Relaxed structures: Ca3PbO

In Ca3PbO at 1 GPa, every O atom was replaced by S or Se. Each began in the structure of Ca3PbO, and the atoms and the lattice relaxed at 1 GPa within its symmetry.

Ca3PbS (Pm-3m), at 1 GPa, relaxed in PBEsol (GPAW):
{"group": "Pm-3m", "cell": {"a": 5.23}, "sites": [["Ca", "3c", 0, 0.5, 0.5], ["Pb", "1a", 0, 0, 0], ["S", "1b", 0.5, 0.5, 0.5]]}

Ca3PbSe (Pm-3m), at 1 GPa, relaxed in PBEsol (GPAW):
{"group": "Pm-3m", "cell": {"a": 5.38}, "sites": [["Ca", "3c", 0, 0.5, 0.5], ["Pb", "1a", 0, 0, 0], ["Se", "1b", 0.5, 0.5, 0.5]]}
